Relaxed structures: Cs2HgClBr3

In Cs2HgClBr3, every Cl atom was replaced by F or I. Each began in the structure of Cs2HgClBr3, and the atoms and the lattice relaxed within its symmetry.

Cs2HgClBr3 (Immm), relaxed in optB88-vdW (VASP):
{"group": "Immm", "cell": {"a": 5.478, "b": 5.577, "c": 17.548}, "sites": [["Br", "2d", 0, 0.5, 0], ["Br", "4i", 0, 0, 0.1598], ["Cl", "2b", 0, 0.5, 0.5], ["Cs", "4i", 0, 0, 0.3637], ["Hg", "2a", 0, 0, 0]]}

Cs2HgClBr3 (Immm), relaxed in mBEEF (VASP):
{"group": "Immm", "cell": {"a": 5.647, "b": 5.671, "c": 17.583}, "sites": [["Br", "2d", 0, 0.5, 0], ["Br", "4i", 0, 0, 0.1554], ["Cl", "2b", 0, 0.5, 0.5], ["Cs", "4i", 0, 0, 0.3639], ["Hg", "2a", 0, 0, 0]]}

Cs2HgFBr3 (Immm), unstable to distortion according to a learned potential, relaxed in PBEsol (our DFT code):
{"group": "Immm", "cell": {"a": 4.791, "b": 5.546, "c": 17.722}, "sites": [["Br", "2d", 0, 0.5, 0], ["Br", "4i", 0, 0, 0.1545], ["Cs", "4i", 0, 0, 0.3595], ["F", "2b", 0, 0.5, 0.5], ["Hg", "2a", 0, 0, 0]]}

Cs2HgFBr3 (Immm), unstable to distortion according to a learned potential, relaxed in LDA (CP2K):
{"group": "Immm", "cell": {"a": 4.676, "b": 5.462, "c": 17.555}, "sites": [["Br", "2d", 0, 0.5, 0], ["Br", "4i", 0, 0, 0.1569], ["Cs", "4i", 0, 0, 0.3581], ["F", "2b", 0, 0.5, 0.5], ["Hg", "2a", 0, 0, 0]]}

Cs2HgIBr3 (Immm), unstable to distortion according to a learned potential, relaxed in PBEsol (our DFT code):
{"group": "Immm", "cell": {"a": 5.686, "b": 5.803, "c": 17.569}, "sites": [["Br", "2b", 0, 0.5, 0.5], ["Br", "4i", 0, 0, 0.1574], ["Cs", "4i", 0, 0, 0.3587], ["Hg", "2a", 0, 0, 0], ["I", "2d", 0, 0.5, 0]]}

Cs2HgIBr3 (Immm), unstable to distortion according to a learned potential, relaxed in optB88-vdW (VASP):
{"group": "Immm", "cell": {"a": 5.708, "b": 5.829, "c": 17.951}, "sites": [["Br", "2b", 0, 0.5, 0.5], ["Br", "4i", 0, 0, 0.16], ["Cs", "4i", 0, 0, 0.3574], ["Hg", "2a", 0, 0, 0], ["I", "2d", 0, 0.5, 0]]}

Cs2HgIBr3 (Immm), unstable to distortion according to a learned potential, relaxed in mBEEF (VASP):
{"group": "Immm", "cell": {"a": 5.812, "b": 5.814, "c": 18.229}, "sites": [["Br", "2d", 0, 0.5, 0], ["Br", "4i", 0, 0, 0.1572], ["Cs", "4i", 0, 0, 0.3556], ["Hg", "2a", 0, 0, 0], ["I", "2b", 0, 0.5, 0.5]]}

Cs2HgIBr3 (Immm), unstable to distortion according to a learned potential, relaxed in LDA (CP2K):
{"group": "Immm", "cell": {"a": 5.569, "b": 5.724, "c": 17.414}, "sites": [["Br", "2b", 0, 0.5, 0.5], ["Br", "4i", 0, 0, 0.159], ["Cs", "4i", 0, 0, 0.3581], ["Hg", "2a", 0, 0, 0], ["I", "2d", 0, 0.5, 0]]}
